Relaxed structures from a DFT study of Si on O's site in GeO2 (P3121)

They can include metastable forms and reference structures, such as a clean host or a free molecule. Learned potentials proposed many of the starting structures, and made any amorphous part.

A periodic cell (Ge24O47Si, charge +2), relaxed in HSE06:
72
Lattice="-4.9875 -8.6387 0 -9.9751 0 0 0 0 -11.3487" pbc="T T T"
Ge -8.693 -6.375 -11.275
O -6.85 -0.133 -11.049
O -4.555 -4.964 -10.791
O -9.241 -4.804 -10.817
O -1.71 -0.428 -10.836
O -11.29 -3.044 -9.991
O -13.682 -7.257 -9.918
O -8.656 -7.362 -9.849
Ge -5.946 -5.431 -9.811
O -6.318 -2.268 -9.79
Ge -12.669 -8.603 -9.504
Ge -10.287 -4.358 -9.489
Ge -2.69 -0.116 -9.439
O -8.819 -1.185 -8.971
O -11.265 -5.66 -8.923
O -3.712 -1.406 -8.941
Si -6.076 -3.342 -8.651
O -9.176 -3.886 -8.212
O -11.625 -8.303 -8.148
O -6.692 -8.455 -8.029
O -4.639 -3.667 -7.987
Ge -5.986 -6.885 -7.75
Ge -8.763 -2.303 -7.667
Ge -11.089 -6.749 -7.56
Ge -3.59 -2.333 -7.484
O -6.96 -2.659 -7.298
O -9.439 -6.96 -7.086
O -4.413 -7.074 -7.04
O -1.999 -2.701 -6.94
O -6.919 -5.975 -6.551
O -11.954 -6.114 -6.193
O -9.436 -1.792 -6.182
O -4.492 -1.607 -6.175
Ge -8.488 -6.249 -5.818
Ge -13.589 -6.356 -5.662
Ge -6.098 -1.989 -5.695
Ge -11.071 -2.017 -5.585
O -6.89 -0.533 -5.254
O -9.112 -4.723 -5.25
O -4.269 -4.827 -5.149
O -1.624 -0.452 -5.069
O -8.555 -7.248 -4.392
O -6.306 -3.143 -4.436
O -13.731 -7.377 -4.256
O -11.15 -3.106 -4.25
Ge -7.665 -8.589 -3.769
Ge -10.076 -4.41 -3.827
Ge -5.223 -4.357 -3.772
Ge -7.742 -0.068 -3.78
O -11.09 -5.734 -3.347
O -3.748 -1.24 -3.304
O -8.734 -1.375 -3.231
O -6.271 -5.575 -3.09
O -11.653 -8.289 -2.466
O -9.116 -4.013 -2.421
O -4.263 -3.833 -2.428
O -6.828 -8.156 -2.288
Ge -11.078 -6.731 -1.934
Ge -8.591 -2.454 -1.871
Ge -3.63 -2.298 -1.926
Ge -6.072 -6.69 -1.78
O -2.008 -2.591 -1.393
O -9.454 -7.023 -1.323
O -4.449 -7.045 -1.33
O -6.952 -2.631 -1.282
O -11.958 -5.946 -0.626
O -9.453 -1.83 -0.495
O -4.468 -1.61 -0.545
O -6.914 -6.101 -0.204
Ge -6.13 -1.668 -0.099
Ge -13.538 -6.3 -0.018
Ge -11.111 -1.983 -0.024

A periodic cell (Ge24O47Si, charge +1, net moment 1 μB), relaxed in HSE06:
72
Lattice="-4.9875 -8.6387 0 -9.9751 0 0 0 0 -11.3487" pbc="T T T"
Ge -3.783 -6.269 -11.342
O -6.867 -0.143 -11.038
O -9.306 -4.779 -10.876
O -1.698 -0.381 -10.878
O -4.729 -4.955 -10.694
O -8.677 -7.319 -9.953
O -11.256 -2.986 -9.957
O -13.769 -7.277 -9.912
O -6.193 -2.232 -9.733
Ge -6.152 -5.355 -9.638
Ge -12.678 -8.551 -9.505
Ge -7.619 -8.615 -9.465
Ge -10.254 -4.32 -9.492
O -8.756 -1.19 -8.956
O -11.257 -5.584 -8.879
O -3.622 -1.288 -8.938
Si -5.947 -3.305 -8.578
O -11.604 -8.244 -8.17
O -9.117 -3.871 -8.22
O -6.639 -8.344 -8.051
O -4.505 -3.546 -7.905
Ge -5.921 -6.776 -7.671
Ge -8.668 -2.303 -7.655
Ge -11.03 -6.715 -7.566
Ge -3.48 -2.196 -7.48
O -6.871 -2.6 -7.249
O -9.363 -6.904 -7.136
O -4.346 -7.109 -6.983
O -1.908 -2.682 -6.967
O -6.853 -6.053 -6.327
O -9.347 -1.819 -6.157
O -4.405 -1.477 -6.167
O -11.855 -6.161 -6.139
Ge -8.474 -6.308 -5.757
Ge -5.992 -1.942 -5.678
Ge -13.505 -6.378 -5.637
Ge -10.989 -2.047 -5.594
O -9.134 -4.803 -5.172
O -6.826 -0.52 -5.205
O -4.11 -4.814 -5.139
O -1.645 -0.505 -5.142
O -6.205 -3.146 -4.47
O -8.677 -7.398 -4.409
O -13.725 -7.412 -4.249
O -11.122 -3.113 -4.245
Ge -10.119 -4.458 -3.775
Ge -5.177 -4.414 -3.827
Ge -7.757 -0.112 -3.766
Ge -2.731 -0.081 -3.846
O -3.766 -1.393 -3.355
O -11.216 -5.708 -3.282
O -6.226 -5.707 -3.346
O -8.709 -1.467 -3.261
O -11.756 -8.303 -2.411
O -6.803 -8.301 -2.429
O -9.137 -4.053 -2.385
O -4.327 -3.917 -2.389
Ge -6.168 -6.761 -1.958
Ge -11.255 -6.723 -1.867
Ge -3.665 -2.378 -1.919
Ge -8.599 -2.491 -1.849
O -4.569 -7.034 -1.353
O -2.048 -2.642 -1.353
O -9.644 -7.046 -1.304
O -6.978 -2.65 -1.217
O -7.105 -6.065 -0.652
O -12.156 -5.929 -0.59
O -4.489 -1.612 -0.581
O -9.491 -1.806 -0.528
Ge -6.128 -1.679 -0.054
Ge -8.715 -6.331 -0.045
Ge -1.163 -1.959 -0.021

A periodic cell (Ge24O47Si), relaxed in HSE06:
72
Lattice="-4.9875 -8.6387 0 -9.9751 0 0 0 0 -11.3487" pbc="T T T"
Ge -3.878 -6.242 -11.308
Ge -6.108 -1.701 -11.343
O -6.862 -0.166 -11.006
O -9.405 -4.773 -10.909
O -1.694 -0.343 -10.867
O -4.839 -4.947 -10.696
O -8.807 -7.424 -10.022
O -13.791 -7.276 -9.892
O -11.255 -2.946 -9.931
Ge -6.422 -5.362 -9.733
O -6.096 -2.253 -9.686
Ge -12.68 -8.526 -9.489
Ge -10.265 -4.296 -9.484
Ge -7.609 -8.551 -9.44
O -3.561 -1.272 -8.922
O -8.713 -1.203 -8.942
O -11.272 -5.542 -8.833
Si -5.896 -3.411 -8.581
O -11.602 -8.217 -8.158
O -9.113 -3.87 -8.216
O -6.629 -8.246 -8.045
O -4.443 -3.571 -7.895
Ge -5.898 -6.632 -7.712
Ge -11.008 -6.697 -7.552
Ge -8.605 -2.321 -7.648
Ge -3.448 -2.204 -7.488
O -6.829 -2.62 -7.223
O -9.337 -6.883 -7.138
O -4.346 -7.084 -6.974
O -1.873 -2.703 -6.977
O -6.831 -6.041 -6.266
O -9.307 -1.842 -6.152
O -4.371 -1.495 -6.16
O -11.819 -6.184 -6.103
Ge -8.446 -6.32 -5.739
Ge -5.962 -1.96 -5.677
Ge -13.486 -6.384 -5.641
Ge -10.956 -2.068 -5.61
O -6.778 -0.533 -5.174
O -1.648 -0.538 -5.175
O -9.144 -4.836 -5.132
O -4.031 -4.798 -5.129
O -6.17 -3.162 -4.463
O -8.681 -7.44 -4.416
O -13.699 -7.424 -4.252
O -11.105 -3.111 -4.245
Ge -2.73 -0.13 -3.874
Ge -5.136 -4.434 -3.841
Ge -10.126 -4.466 -3.744
Ge -7.725 -0.11 -3.75
O -6.136 -5.785 -3.444
O -3.765 -1.434 -3.362
O -11.247 -5.679 -3.223
O -8.673 -1.468 -3.246
O -6.767 -8.367 -2.478
O -11.762 -8.282 -2.381
O -9.136 -4.032 -2.373
O -4.329 -3.938 -2.375
Ge -6.177 -6.801 -2.023
Ge -3.669 -2.397 -1.907
Ge -11.286 -6.7 -1.8
Ge -8.592 -2.479 -1.822
O -4.623 -7.071 -1.314
O -2.051 -2.637 -1.329
O -9.69 -7.017 -1.244
O -6.985 -2.652 -1.163
O -7.231 -5.991 -0.925
O -12.243 -5.916 -0.563
O -4.491 -1.613 -0.587
O -9.504 -1.782 -0.523
Ge -8.68 -6.303 -0.015
Ge -1.174 -1.926 -0.002

A periodic cell (Ge24O47Si, charge -2), relaxed in HSE06:
72
Lattice="-4.9875 -8.6387 0 -9.9751 0 0 0 0 -11.3487" pbc="T T T"
Ge -1.169 -1.953 -11.307
Ge -3.914 -6.101 -11.204
Ge -8.445 -6.314 -11.14
O -3.978 -4.312 -10.863
O -6.804 -0.222 -10.95
O -9.313 -4.791 -10.822
O -1.828 -0.444 -10.77
Si -6.249 -6.13 -9.991
O -9.02 -7.606 -9.948
O -11.18 -2.962 -9.893
O -6.163 -2.627 -9.944
O -13.545 -7.131 -9.759
Ge -5.268 -4.115 -9.624
Ge -12.624 -8.533 -9.453
Ge -10.204 -4.321 -9.435
Ge -2.865 -0.113 -9.37
O -3.738 -1.546 -8.946
O -8.688 -1.206 -8.95
O -11.243 -5.547 -8.799
O -11.567 -8.28 -8.079
O -9.117 -3.877 -8.137
O -4.442 -3.966 -8.039
O -6.906 -8.452 -7.925
Ge -6.108 -6.844 -7.736
Ge -8.576 -2.315 -7.619
Ge -11.059 -6.712 -7.53
Ge -3.659 -2.518 -7.515
O -9.423 -6.919 -7.022
O -2.03 -2.803 -6.966
O -6.959 -2.528 -7.037
O -4.534 -7.154 -6.944
O -6.915 -6.059 -6.328
O -11.967 -6.147 -6.163
O -9.482 -1.781 -6.234
O -4.459 -1.72 -6.175
Ge -13.632 -6.349 -5.695
Ge -8.493 -6.302 -5.687
Ge -11.095 -2.071 -5.673
Ge -6.106 -1.911 -5.66
O -4.142 -4.729 -5.236
O -9.165 -4.808 -5.093
O -1.685 -0.523 -5.147
O -6.7 -0.391 -5.082
O -8.655 -7.398 -4.338
O -11.18 -3.114 -4.283
O -6.231 -3.041 -4.341
O -13.69 -7.299 -4.233
Ge -5.175 -4.345 -3.888
Ge -2.678 -0.074 -3.796
Ge -12.658 -8.579 -3.692
Ge -10.165 -4.414 -3.716
O -6.117 -5.752 -3.545
O -3.683 -1.403 -3.32
O -8.724 -1.255 -3.243
O -11.166 -5.676 -3.114
O -6.681 -8.261 -2.441
O -9.176 -3.872 -2.399
O -4.289 -3.923 -2.445
O -11.664 -8.215 -2.33
Ge -6.117 -6.651 -2.034
Ge -3.626 -2.415 -1.894
Ge -8.625 -2.326 -1.874
Ge -11.13 -6.673 -1.639
O -4.512 -6.822 -1.403
O -6.98 -2.513 -1.357
O -1.997 -2.632 -1.338
O -9.511 -6.951 -1.119
O -7.202 -5.762 -1.048
O -4.484 -1.564 -0.652
O -12.168 -6.001 -0.451
O -9.517 -1.691 -0.52
Ge -6.107 -1.732 -0.07

A periodic cell (Ge24O47Si, charge -1, net moment 1 μB), relaxed in HSE06:
72
Lattice="-4.9875 -8.6387 0 -9.9751 0 0 0 0 -11.3487" pbc="T T T"
Ge -1.225 -1.887 -11.292
O -3.809 -4.548 -10.99
Ge -8.622 -6.334 -10.896
O -6.778 -0.362 -10.876
O -1.995 -0.422 -10.754
O -9.426 -4.774 -10.724
O -13.716 -7.24 -10.17
Si -6.359 -6.322 -10.212
O -6.109 -2.954 -10.012
O -11.308 -2.902 -9.883
O -9.206 -7.61 -9.779
Ge -5.125 -4.401 -9.749
Ge -12.759 -8.544 -9.523
Ge -10.355 -4.25 -9.37
Ge -3.008 -0.163 -9.312
O -3.907 -1.599 -8.958
O -8.8 -1.206 -8.981
O -11.375 -5.519 -8.794
O -4.358 -4.139 -8.16
O -11.802 -8.176 -8.116
O -9.27 -3.826 -8.075
O -7.074 -8.492 -7.867
Ge -6.394 -6.805 -7.732
Ge -3.749 -2.625 -7.563
Ge -8.692 -2.263 -7.596
Ge -11.199 -6.668 -7.502
O -4.702 -7.067 -7.118
O -7.07 -2.521 -7.05
O -2.103 -2.785 -6.994
O -9.597 -6.913 -6.893
O -12.145 -6.089 -6.175
O -7.02 -6.137 -6.159
O -4.544 -1.891 -6.188
O -9.596 -1.664 -6.241
Ge -3.846 -6.357 -5.796
Ge -1.25 -1.963 -5.716
Ge -6.196 -1.946 -5.667
Ge -8.636 -6.247 -5.594
O -4.373 -4.774 -5.265
O -1.823 -0.416 -5.189
O -9.225 -4.677 -5.121
O -6.733 -0.385 -5.147
O -13.785 -7.356 -4.352
O -11.264 -2.975 -4.286
O -6.35 -3.029 -4.301
O -8.689 -7.252 -4.155
Ge -5.253 -4.295 -3.85
Ge -7.634 -8.569 -3.746
Ge -12.605 -8.484 -3.731
Ge -10.193 -4.23 -3.745
O -6.157 -5.638 -3.209
O -3.689 -1.207 -3.228
O -11.077 -5.589 -3.149
O -8.676 -1.092 -3.133
O -6.456 -8.265 -2.475
O -11.393 -8.173 -2.506
O -4.206 -3.836 -2.535
O -9.215 -3.74 -2.401
Ge -5.567 -6.828 -2.088
Ge -3.607 -2.334 -1.913
O -13.813 -6.872 -1.787
Ge -10.772 -6.684 -1.816
Ge -8.638 -2.22 -1.819
O -7.02 -2.564 -1.308
O -1.989 -2.594 -1.343
O -9.141 -6.839 -1.192
O -4.492 -1.628 -0.6
O -9.56 -1.596 -0.467
O -5.803 -6.311 -0.443
O -11.659 -6.131 -0.425
Ge -13.386 -6.166 -0.195
Ge -6.096 -1.876 -0.002

A periodic cell (Ge24O47Si, charge -2), relaxed in HSE06:
72
Lattice="-4.9875 -8.6387 0 -9.9751 0 0 0 0 -11.3487" pbc="T T T"
Ge -8.691 -6.284 -11.344
O -1.709 -0.357 -10.969
O -6.861 -0.13 -10.996
O -9.513 -4.796 -10.928
O -4.846 -4.99 -10.807
O -13.913 -7.361 -9.969
O -8.748 -7.387 -9.992
O -11.339 -2.957 -10.002
Ge -6.386 -5.15 -9.744
O -5.862 -2.131 -9.713
Ge -12.763 -8.56 -9.513
Ge -7.527 -8.527 -9.493
Ge -10.39 -4.316 -9.506
O -8.729 -1.311 -9.051
O -11.423 -5.558 -8.881
O -3.43 -1.218 -8.884
Si -5.744 -3.257 -8.539
O -6.461 -8.187 -8.175
O -9.267 -3.937 -8.23
O -11.78 -8.178 -8.128
Ge -5.899 -6.526 -7.791
O -4.349 -3.267 -7.703
Ge -8.55 -2.434 -7.74
Ge -11.172 -6.656 -7.539
O -6.881 -2.777 -7.429
Ge -3.279 -1.921 -7.301
O -9.49 -6.838 -7.181
O -4.373 -6.926 -6.976
O -1.708 -2.641 -6.979
O -6.927 -6.054 -6.384
O -9.125 -1.889 -6.204
O -11.925 -6.071 -6.085
O -3.592 -0.827 -6.004
Ge -8.519 -6.358 -5.806
Ge -13.586 -6.297 -5.564
Ge -10.752 -2.053 -5.615
Ge -5.706 -2.084 -5.303
O -9.149 -4.861 -5.159
O -4.21 -4.779 -4.966
O -6.628 -0.55 -4.992
O -1.208 -0.505 -4.995
O -8.627 -7.409 -4.43
O -11.023 -3.13 -4.273
Ge -2.81 -0.311 -4.269
O -13.7 -7.42 -4.239
O -6.402 -3.18 -3.938
Ge -10.082 -4.487 -3.745
Ge -7.71 -0.106 -3.744
Ge -5.322 -4.492 -3.626
O -3.781 -1.636 -3.549
O -6.193 -5.968 -3.417
O -11.216 -5.683 -3.201
O -8.71 -1.428 -3.203
O -7.081 -8.54 -2.6
O -9.079 -4.061 -2.377
O -11.827 -8.276 -2.311
O -4.326 -4.036 -2.246
Ge -6.348 -7.078 -2.084
Ge -3.682 -2.432 -1.996
Ge -11.314 -6.705 -1.782
Ge -8.546 -2.493 -1.842
O -4.761 -7.274 -1.36
O -2.074 -2.685 -1.387
O -9.74 -7.018 -1.181
O -7 -2.669 -1.052
O -7.22 -6.145 -0.891
O -4.498 -1.512 -0.751
O -12.37 -5.961 -0.613
O -9.524 -1.837 -0.558
Ge -4.011 -6.358 -0.067
Ge -1.201 -1.954 -0.076
Ge -6.054 -1.639 -0.009

A periodic cell (Ge24O47Si, charge +4), relaxed in DD-RSH-CAM:
72
Lattice="-4.9875 -8.6387 0 -9.9751 0 0 0 0 -11.3487" pbc="T T T"
Ge -6.206 -1.993 -11.343
O -1.876 -0.421 -11.036
O -4.202 -4.551 -10.888
O -6.781 -0.414 -10.847
O -9.277 -4.631 -10.742
O -8.737 -7.216 -10.017
O -6.338 -3.107 -10.008
O -11.289 -2.89 -9.968
O -13.805 -7.095 -9.834
Ge -7.633 -8.458 -9.641
Ge -12.607 -8.499 -9.492
Ge -5.226 -4.335 -9.485
Ge -10.273 -4.147 -9.425
O -8.8 -0.966 -8.947
Si -5.116 -6.702 -8.76
O -11.162 -5.493 -8.842
O -6.301 -7.738 -8.726
O -3.51 -0.965 -8.734
O -4.332 -3.689 -8.159
O -11.668 -8.059 -8.148
O -9.467 -3.533 -8.001
Ge -10.903 -6.62 -7.589
Ge -3.714 -2.206 -7.595
Ge -8.743 -2.047 -7.641
O -4.496 -6.958 -7.185
O -9.305 -6.889 -7.062
O -2.186 -2.662 -6.921
O -7.265 -2.356 -6.903
O -9.919 -1.126 -6.478
O -4.62 -1.606 -6.268
O -11.868 -6.082 -6.223
O -6.723 -6.834 -6.008
Ge -5.522 -8.065 -5.909
Ge -13.496 -6.14 -5.855
Ge -1.236 -2.132 -5.657
Ge -8.417 -6.554 -5.631
Ge -6.18 -1.888 -5.647
O -4.252 -4.807 -5.157
O -8.837 -4.991 -5.068
O -6.781 -0.381 -5.063
O -14.056 -7.597 -4.863
O -1.635 -0.55 -4.93
O -10.843 -3.189 -4.447
O -6.231 -3.055 -4.394
O -8.835 -7.612 -4.342
Ge -9.917 -4.502 -3.817
Ge -5.279 -4.346 -3.806
Ge -7.867 -0.047 -3.808
Ge -2.833 -0.09 -3.578
O -6.232 -5.686 -3.311
O -11.122 -5.618 -3.325
O -8.854 -1.329 -3.313
O -3.686 -1.496 -3.223
O -12.136 -7.941 -2.479
O -6.772 -8.166 -2.379
O -4.324 -3.991 -2.426
O -9.109 -3.949 -2.42
Ge -11.185 -6.613 -1.932
Ge -6.241 -6.613 -1.854
Ge -8.681 -2.371 -1.908
Ge -3.707 -2.51 -1.81
O -7.047 -2.46 -1.407
O -9.599 -6.865 -1.336
O -2.085 -2.736 -1.331
O -4.644 -6.869 -1.249
O -9.583 -1.745 -0.602
O -12.022 -6.059 -0.517
O -7.118 -5.943 -0.548
O -4.584 -1.794 -0.519
Ge -3.685 -6.052 -0.119
Ge -1.222 -1.963 -0.067
Ge -8.749 -6.143 -0.014

A periodic cell (Ge24O47Si, charge +3, net moment 1 μB), relaxed in DD-RSH-CAM:
72
Lattice="-4.9875 -8.6387 0 -9.9751 0 0 0 0 -11.3487" pbc="T T T"
O -1.828 -0.385 -10.954
O -9.41 -4.705 -10.937
O -4.108 -4.563 -10.934
O -6.887 -0.452 -10.781
O -8.77 -7.218 -10.064
O -6.323 -3.133 -10.077
O -11.222 -2.888 -9.936
O -13.821 -7.125 -9.817
Ge -7.598 -8.364 -9.593
Ge -5.134 -4.265 -9.534
Ge -10.233 -4.217 -9.509
Ge -12.684 -8.577 -9.385
O -11.186 -5.509 -8.891
Si -5.078 -6.555 -8.767
O -6.32 -7.529 -8.715
O -8.815 -1.044 -8.738
O -3.421 -0.821 -8.592
O -4.2 -3.57 -8.269
O -9.182 -3.788 -8.212
O -11.676 -8.056 -8.121
Ge -10.933 -6.596 -7.599
Ge -8.617 -2.316 -7.573
Ge -3.592 -2.152 -7.549
O -4.483 -6.634 -7.233
O -6.997 -2.534 -7.079
O -9.337 -6.831 -7.044
O -2.05 -2.604 -6.935
O -11.853 -6.033 -6.219
O -9.52 -1.774 -6.184
O -4.526 -1.641 -6.199
Ge -5.728 -7.885 -6.014
O -6.819 -6.56 -5.864
Ge -13.484 -6.086 -5.836
Ge -6.133 -1.955 -5.705
Ge -8.535 -6.433 -5.578
Ge -11.082 -2.176 -5.603
O -6.865 -0.476 -5.195
O -4.172 -4.735 -5.094
O -9.069 -4.901 -5.033
O -1.642 -0.552 -4.975
O -14.063 -7.543 -4.909
O -6.227 -3.06 -4.391
O -8.861 -7.587 -4.34
O -11.176 -3.201 -4.281
Ge -7.956 -0.074 -3.958
Ge -5.243 -4.315 -3.78
Ge -10.114 -4.442 -3.736
Ge -2.832 -0.09 -3.635
O -11.228 -5.65 -3.267
O -6.18 -5.669 -3.296
O -8.944 -1.313 -3.338
O -3.72 -1.451 -3.197
O -12.136 -8.064 -2.604
O -6.774 -8.171 -2.421
O -9.198 -3.903 -2.401
O -4.338 -3.94 -2.371
Ge -11.223 -6.76 -1.971
Ge -6.227 -6.634 -1.876
Ge -8.72 -2.323 -1.929
Ge -3.715 -2.454 -1.781
O -9.615 -6.998 -1.416
O -7.082 -2.428 -1.436
O -2.102 -2.674 -1.272
O -4.654 -6.906 -1.223
O -7.156 -5.971 -0.605
O -9.58 -1.701 -0.587
O -12.011 -6.225 -0.522
O -4.621 -1.736 -0.506
Ge -8.79 -6.212 -0.112
Ge -3.661 -6.112 -0.105
Ge -6.25 -1.97 -0.013
Ge -1.203 -1.931 -0.015

A periodic cell (Ge24O47Si, charge +2), relaxed in DD-RSH-CAM:
72
Lattice="-4.9875 -8.6387 0 -9.9751 0 0 0 0 -11.3487" pbc="T T T"
Ge -8.68 -6.4 -11.258
O -6.846 -0.159 -11.024
O -4.575 -5.008 -10.792
O -9.228 -4.862 -10.771
O -1.726 -0.49 -10.815
O -11.252 -3.08 -10.035
O -8.632 -7.407 -9.875
O -13.655 -7.259 -9.946
Ge -5.94 -5.432 -9.802
O -6.272 -2.277 -9.792
Ge -12.653 -8.575 -9.51
Ge -10.259 -4.354 -9.488
Ge -2.681 -0.134 -9.441
O -8.748 -1.164 -8.957
O -11.226 -5.616 -8.88
O -3.679 -1.4 -8.902
Si -6.074 -3.331 -8.653
O -9.167 -3.828 -8.252
O -11.631 -8.237 -8.176
O -6.686 -8.435 -8.066
O -4.655 -3.62 -7.976
Ge -6.006 -6.888 -7.75
Ge -8.73 -2.286 -7.685
Ge -11.104 -6.72 -7.556
Ge -3.6 -2.318 -7.465
O -6.947 -2.648 -7.312
O -9.488 -6.93 -7.051
O -4.465 -7.05 -7.019
O -2.036 -2.664 -6.899
O -6.969 -6 -6.6
O -12.011 -6.134 -6.222
O -9.457 -1.816 -6.235
O -4.536 -1.624 -6.194
Ge -8.493 -6.266 -5.823
Ge -13.612 -6.38 -5.663
Ge -6.116 -2.01 -5.705
Ge -11.054 -2.028 -5.59
O -9.088 -4.772 -5.215
O -6.907 -0.591 -5.231
O -4.294 -4.893 -5.106
O -1.597 -0.503 -5.02
O -6.282 -3.183 -4.489
O -8.493 -7.284 -4.442
O -13.695 -7.413 -4.293
O -11.079 -3.126 -4.29
Ge -7.633 -8.591 -3.768
Ge -10.036 -4.407 -3.821
Ge -5.232 -4.361 -3.771
Ge -7.718 -0.069 -3.782
O -11.026 -5.707 -3.304
O -3.711 -1.204 -3.276
O -8.678 -1.351 -3.192
O -6.251 -5.536 -3.033
O -11.644 -8.239 -2.504
O -4.287 -3.766 -2.476
O -9.091 -3.965 -2.449
O -6.843 -8.101 -2.307
Ge -11.073 -6.72 -1.931
Ge -8.592 -2.435 -1.864
Ge -3.652 -2.272 -1.933
Ge -6.102 -6.668 -1.759
O -2.066 -2.576 -1.369
O -9.485 -6.994 -1.28
O -4.5 -7.023 -1.31
O -6.995 -2.6 -1.227
O -12.005 -5.991 -0.656
O -4.514 -1.617 -0.581
O -9.509 -1.852 -0.537
O -6.927 -6.116 -0.196
Ge -6.137 -1.672 -0.075
Ge -13.562 -6.316 -0.032
Ge -11.133 -2.01 -0.036

A periodic cell (Ge24O47Si, charge +1, net moment 1 μB), relaxed in DD-RSH-CAM:
72
Lattice="-4.9875 -8.6387 0 -9.9751 0 0 0 0 -11.3487" pbc="T T T"
O -6.867 -0.172 -11.021
O -1.71 -0.443 -10.85
O -9.299 -4.828 -10.842
O -4.744 -5.004 -10.682
O -8.632 -7.346 -9.978
O -11.215 -3.017 -9.99
O -13.749 -7.289 -9.946
O -6.156 -2.239 -9.738
Ge -6.123 -5.34 -9.595
Ge -7.61 -8.628 -9.469
Ge -12.666 -8.532 -9.519
Ge -10.221 -4.315 -9.492
O -3.599 -1.265 -8.894
O -8.692 -1.167 -8.937
O -11.209 -5.54 -8.835
Si -5.944 -3.279 -8.574
O -9.096 -3.816 -8.262
O -11.611 -8.18 -8.211
O -6.635 -8.322 -8.086
O -4.52 -3.483 -7.889
Ge -8.638 -2.288 -7.67
Ge -5.94 -6.79 -7.648
Ge -11.042 -6.691 -7.566
Ge -3.49 -2.167 -7.456
O -6.856 -2.574 -7.263
O -9.409 -6.886 -7.101
O -4.394 -7.099 -6.95
O -1.941 -2.644 -6.939
O -6.9 -6.089 -6.354
O -11.906 -6.189 -6.17
O -9.365 -1.851 -6.204
O -4.439 -1.479 -6.175
Ge -8.489 -6.335 -5.755
Ge -6.003 -1.948 -5.688
Ge -13.522 -6.401 -5.636
Ge -10.977 -2.061 -5.607
O -6.842 -0.57 -5.178
O -9.122 -4.863 -5.128
O -4.12 -4.869 -5.109
O -1.626 -0.555 -5.109
O -8.632 -7.444 -4.451
O -6.164 -3.175 -4.53
O -13.69 -7.44 -4.276
O -11.058 -3.134 -4.288
Ge -10.09 -4.456 -3.765
Ge -5.172 -4.413 -3.835
Ge -7.736 -0.109 -3.761
Ge -2.7 -0.091 -3.849
O -6.198 -5.682 -3.319
O -3.721 -1.371 -3.331
O -11.166 -5.679 -3.237
O -8.656 -1.443 -3.222
O -6.795 -8.26 -2.465
O -11.752 -8.25 -2.44
O -9.125 -4.005 -2.409
O -4.344 -3.862 -2.434
Ge -6.19 -6.743 -1.963
Ge -11.258 -6.706 -1.861
Ge -3.683 -2.361 -1.924
Ge -8.603 -2.474 -1.843
O -4.622 -7.009 -1.335
O -2.104 -2.627 -1.322
O -9.692 -7.025 -1.245
O -7.025 -2.623 -1.166
O -7.148 -6.09 -0.691
O -12.211 -5.963 -0.621
O -9.545 -1.829 -0.569
O -4.541 -1.63 -0.618
Ge -8.709 -6.348 -0.033
Ge -3.809 -6.289 -0.001
Ge -1.181 -1.987 -0.026
Ge -6.139 -1.685 -0.036

A periodic cell (Ge24O47Si), relaxed in DD-RSH-CAM:
72
Lattice="-4.9875 -8.6387 0 -9.9751 0 0 0 0 -11.3487" pbc="T T T"
Ge -3.889 -6.259 -11.314
Ge -6.12 -1.709 -11.334
O -6.862 -0.199 -10.987
O -9.4 -4.819 -10.876
O -1.697 -0.399 -10.829
O -4.834 -4.988 -10.68
O -8.757 -7.441 -10.045
O -11.212 -2.974 -9.96
O -13.758 -7.288 -9.926
Ge -6.394 -5.352 -9.727
O -6.069 -2.254 -9.695
Ge -12.664 -8.514 -9.5
Ge -10.235 -4.295 -9.483
Ge -7.598 -8.56 -9.441
O -8.653 -1.177 -8.916
O -3.539 -1.247 -8.883
O -11.222 -5.503 -8.792
Si -5.899 -3.389 -8.583
O -9.098 -3.815 -8.254
O -11.602 -8.157 -8.199
O -6.634 -8.213 -8.071
O -4.467 -3.511 -7.893
Ge -5.917 -6.635 -7.696
Ge -8.585 -2.306 -7.657
Ge -11.019 -6.676 -7.552
Ge -3.462 -2.181 -7.473
O -6.827 -2.592 -7.231
O -9.382 -6.864 -7.101
O -4.395 -7.067 -6.946
O -1.913 -2.671 -6.95
O -6.872 -6.075 -6.293
O -9.333 -1.873 -6.195
O -4.407 -1.506 -6.174
O -11.871 -6.214 -6.137
Ge -8.459 -6.344 -5.737
Ge -5.977 -1.968 -5.688
Ge -13.504 -6.406 -5.64
Ge -10.952 -2.084 -5.623
O -9.13 -4.894 -5.089
O -4.039 -4.854 -5.099
O -6.793 -0.584 -5.149
O -1.632 -0.588 -5.143
O -8.635 -7.481 -4.456
O -6.127 -3.192 -4.519
O -13.667 -7.456 -4.285
O -11.045 -3.138 -4.288
Ge -2.697 -0.135 -3.876
Ge -5.127 -4.432 -3.845
Ge -10.098 -4.464 -3.736
Ge -7.707 -0.111 -3.749
O -6.108 -5.754 -3.402
O -3.715 -1.41 -3.335
O -11.195 -5.656 -3.186
O -8.625 -1.447 -3.205
O -6.753 -8.322 -2.513
O -11.762 -8.231 -2.414
O -9.129 -3.985 -2.396
O -4.337 -3.882 -2.418
Ge -6.193 -6.781 -2.02
Ge -3.683 -2.377 -1.91
Ge -11.288 -6.687 -1.802
Ge -8.597 -2.465 -1.814
O -4.674 -7.047 -1.287
O -2.104 -2.613 -1.292
O -9.738 -7 -1.188
O -7.03 -2.63 -1.115
O -7.279 -6.033 -0.947
O -12.289 -5.949 -0.603
O -9.552 -1.807 -0.557
O -4.544 -1.631 -0.624
Ge -8.686 -6.317 -0.008
Ge -1.186 -1.948 0.001
